Relaxed structures: Sc3CoAu2

In Sc3CoAu2, one Sc atom in 12 (13-fold site) was replaced by Mg, Zr or Nb. All runs used one cell of 24 atoms, in which the atoms and the lattice relaxed.

Sc3CoAu2 (P4/mmm), spin-polarized, relaxed in r2SCAN:
{"group": "P4/mmm", "cell": {"a": 3.276, "c": 10.14}, "sites": [["Au", "2h", 0.5, 0.5, 0.1764], ["Co", "1d", 0.5, 0.5, 0.5], ["Sc", "1a", 0, 0, 0], ["Sc", "2g", 0, 0, 0.3504]]}

Mg substituting for Sc (13-fold site) in Sc3CoAu2 (P4/mmm), 1 in 12, spin-polarized, relaxed in r2SCAN:
{"group": "I4mm", "cell": {"a": 6.546, "c": 20.168}, "sites": [["Au", "8c", 0.2456, 0.2456, 0.4116], ["Au", "8c", 0.2477, 0.2477, 0.0884], ["Co", "8c", 0.2454, 0.2454, 0.7505], ["Mg", "2a", 0, 0, 0.1729], ["Sc", "2a", 0, 0, 0.3206], ["Sc", "2a", 0, 0, 0.503], ["Sc", "2a", 0, 0, 0.6757], ["Sc", "2a", 0, 0, 0.8264], ["Sc", "2a", 0, 0, 0.9996], ["Sc", "4b", 0, 0.5, 0.1753], ["Sc", "4b", 0, 0.5, 0.3249], ["Sc", "4b", 0, 0.5, 0.4996]]}

Mg substituting for Sc (13-fold site) in Sc3CoAu2 (P4/mmm), 1 in 12, spin-polarized, relaxed in PBEsol:
{"group": "I4mm", "cell": {"a": 6.439, "c": 20.081}, "sites": [["Au", "8c", 0.2434, 0.2434, 0.4112], ["Au", "8c", 0.2483, 0.2483, 0.0887], ["Co", "8c", 0.2428, 0.2428, 0.7509], ["Mg", "2a", 0, 0, 0.1725], ["Sc", "2a", 0, 0, 0.3174], ["Sc", "2a", 0, 0, 0.5034], ["Sc", "2a", 0, 0, 0.6774], ["Sc", "2a", 0, 0, 0.8269], ["Sc", "2a", 0, 0, 0.9989], ["Sc", "4b", 0, 0.5, 0.1763], ["Sc", "4b", 0, 0.5, 0.3242], ["Sc", "4b", 0, 0.5, 0.4995]]}

Mg substituting for Sc (13-fold site) in Sc3CoAu2 (P4/mmm), 1 in 12, spin-polarized, relaxed in HSE06 (doubtful):
{"group": "I4mm", "cell": {"a": 6.658, "c": 19.984}, "sites": [["Au", "8c", 0.2483, 0.2483, 0.4145], ["Au", "8c", 0.249, 0.249, 0.5852], ["Co", "8c", 0.2469, 0.2469, 0.7507], ["Mg", "2a", 0, 0, 0.1712], ["Sc", "2a", 0, 0, 0.0007], ["Sc", "2a", 0, 0, 0.3238], ["Sc", "2a", 0, 0, 0.5015], ["Sc", "2a", 0, 0, 0.6738], ["Sc", "2a", 0, 0, 0.8271], ["Sc", "4b", 0, 0.5, 0.1734], ["Sc", "4b", 0, 0.5, 0.3267], ["Sc", "4b", 0, 0.5, 0.4999]]}

Zr substituting for Sc (13-fold site) in Sc3CoAu2 (P4/mmm), 1 in 12, spin-polarized, relaxed in r2SCAN:
{"group": "I4mm", "cell": {"a": 6.55, "c": 20.387}, "sites": [["Au", "8c", 0.2471, 0.2471, 0.9118], ["Au", "8c", 0.2484, 0.2484, 0.5882], ["Co", "8c", 0.2456, 0.2456, 0.2493], ["Sc", "2a", 0, 0, 0], ["Sc", "2a", 0, 0, 0.3275], ["Sc", "2a", 0, 0, 0.4991], ["Sc", "2a", 0, 0, 0.675], ["Sc", "2a", 0, 0, 0.8243], ["Sc", "4b", 0, 0.5, 0.1749], ["Sc", "4b", 0, 0.5, 0.3252], ["Sc", "4b", 0, 0.5, 0.4998], ["Zr", "2a", 0, 0, 0.1768]]}

Zr substituting for Sc (13-fold site) in Sc3CoAu2 (P4/mmm), 1 in 12, spin-polarized, relaxed in PBEsol:
{"group": "I4mm", "cell": {"a": 6.464, "c": 20.185}, "sites": [["Au", "8c", 0.2462, 0.2462, 0.9117], ["Au", "8c", 0.248, 0.248, 0.5882], ["Co", "8c", 0.2441, 0.2441, 0.2492], ["Sc", "2a", 0, 0, 0.0007], ["Sc", "2a", 0, 0, 0.3275], ["Sc", "2a", 0, 0, 0.4987], ["Sc", "2a", 0, 0, 0.6758], ["Sc", "2a", 0, 0, 0.8229], ["Sc", "4b", 0, 0.5, 0.1758], ["Sc", "4b", 0, 0.5, 0.3242], ["Sc", "4b", 0, 0.5, 0.4998], ["Zr", "2a", 0, 0, 0.178]]}

Zr substituting for Sc (13-fold site) in Sc3CoAu2 (P4/mmm), 1 in 12, spin-polarized, relaxed in HSE06:
{"group": "I4mm", "cell": {"a": 6.625, "c": 20.306}, "sites": [["Au", "8c", 0.2481, 0.2481, 0.913], ["Au", "8c", 0.2483, 0.2483, 0.5873], ["Co", "8c", 0.2465, 0.2465, 0.2493], ["Sc", "2a", 0, 0, 0.3277], ["Sc", "2a", 0, 0, 0.4993], ["Sc", "2a", 0, 0, 0.6739], ["Sc", "2a", 0, 0, 0.8258], ["Sc", "2a", 0, 0, 0.9997], ["Sc", "4b", 0, 0.5, 0.1737], ["Sc", "4b", 0, 0.5, 0.3264], ["Sc", "4b", 0, 0.5, 0.4999], ["Zr", "2a", 0, 0, 0.1754]]}

Nb substituting for Sc (13-fold site) in Sc3CoAu2 (P4/mmm), 1 in 12, spin-polarized, relaxed in r2SCAN:
{"group": "I4mm", "cell": {"a": 6.533, "c": 20.332}, "sites": [["Au", "8c", 0.2456, 0.2456, 0.0899], ["Au", "8c", 0.2469, 0.2469, 0.9116], ["Co", "8c", 0.2377, 0.2377, 0.2471], ["Nb", "2a", 0, 0, 0.1804], ["Sc", "2a", 0, 0, 0.3283], ["Sc", "2a", 0, 0, 0.5017], ["Sc", "2a", 0, 0, 0.674], ["Sc", "2a", 0, 0, 0.8236], ["Sc", "2a", 0, 0, 0.9994], ["Sc", "4b", 0, 0.5, 0], ["Sc", "4b", 0, 0.5, 0.1741], ["Sc", "4b", 0, 0.5, 0.325]]}

Nb substituting for Sc (13-fold site) in Sc3CoAu2 (P4/mmm), 1 in 12, spin-polarized, relaxed in PBEsol:
{"group": "I4mm", "cell": {"a": 6.453, "c": 20.058}, "sites": [["Au", "8c", 0.2447, 0.2447, 0.9113], ["Au", "8c", 0.2473, 0.2473, 0.0902], ["Co", "8c", 0.2337, 0.2337, 0.2464], ["Nb", "2a", 0, 0, 0.1819], ["Sc", "2a", 0, 0, 0.0011], ["Sc", "2a", 0, 0, 0.3287], ["Sc", "2a", 0, 0, 0.5006], ["Sc", "2a", 0, 0, 0.6751], ["Sc", "2a", 0, 0, 0.8213], ["Sc", "4b", 0, 0.5, 0.0002], ["Sc", "4b", 0, 0.5, 0.1759], ["Sc", "4b", 0, 0.5, 0.3236]]}

Nb substituting for Sc (13-fold site) in Sc3CoAu2 (P4/mmm), 1 in 12, spin-polarized, relaxed in HSE06:
{"group": "I4mm", "cell": {"a": 6.604, "c": 20.248}, "sites": [["Au", "8c", 0.2452, 0.2452, 0.0895], ["Au", "8c", 0.2479, 0.2479, 0.9122], ["Co", "8c", 0.24, 0.24, 0.2472], ["Nb", "2a", 0, 0, 0.1791], ["Sc", "2a", 0, 0, 0.3276], ["Sc", "2a", 0, 0, 0.5019], ["Sc", "2a", 0, 0, 0.6731], ["Sc", "2a", 0, 0, 0.8252], ["Sc", "2a", 0, 0, 0.999], ["Sc", "4b", 0, 0.5, 0], ["Sc", "4b", 0, 0.5, 0.1731], ["Sc", "4b", 0, 0.5, 0.3261]]}
